Cs2AgFeCl6 (P4/mmm)

Cs2AgFeCl6 was built from Cs2LiGaCl6 (P4/mmm; itself made from CsPbBr3 by substitution) by replacing Li by Ag, then replacing Ga by Fe.

The geometry is from PBEsol (VASP, 450 eV cutoff) under symmetry constraints. Values from the machine-learned potential SevenNet-0 follow a separate relaxation.

Computing times, on virtual CPUs of a shared server
Method | k-points | One run
PBEsol (VASP) | 6×6×3 | 5.1 min on 2 CPUs
SevenNet-0 | n/a | under 1 s on 1 CPU
One run is the wall time to compute the 10-atom cell from scratch, at fixed geometry with those k-points, plus any analysis of its bands, orbitals and charges, which differs between methods.

A machine-learned potential finds that this structure, once disturbed, distorts and gains at least 53 meV per atom. The density of states is a broadened average over interpolated bands, and can be 20% or more from the value at the Fermi level itself. The orbitals' densities at the program's own Fermi level add up to more than the PBEsol density of states. Two such values in three are over 10% too low, and some by half. PBEsol often misses the gap of magnetic compounds like this one. The spins were started parallel, and another order may lie lower.

The crystal is tetragonal (P4/mmm). Its primitive cell in fractional coordinates:
a, b, c = 4.983, 4.983, 10.481 Å; α, β, γ = 90°, 90°, 90°
Ag 0.5 0.5 0.5
Cl 0.5 0 0
Cl 0 0.5 0
Cl 0.5 0.5 0.7804
Cl 0.5 0 0.5
Cl 0 0.5 0.5
Cl 0.5 0.5 0.2196
Fe 0.5 0.5 0
Cs 0 0 0.748
Cs 0 0 0.252

Property | Method and value
Formation energy (eV/atom) | PBEsol gives −1.251, SevenNet-0 gives −1.290
Spin moment per atom (μB) | PBEsol gives 0.45
Volume per atom (Å³) | PBEsol gives 26.03, SevenNet-0 gives 27.98
Bulk modulus (GPa) | SevenNet-0 gives 23
Density of states at E_F (states/eV per atom) | PBEsol gives 0.31

It has no band gap in PBEsol, and the states at the Fermi level are mainly Fe d.

At 0 K, SevenNet-0 finds it unstable, with imaginary vibration at the zone centre (down to 146i cm⁻¹).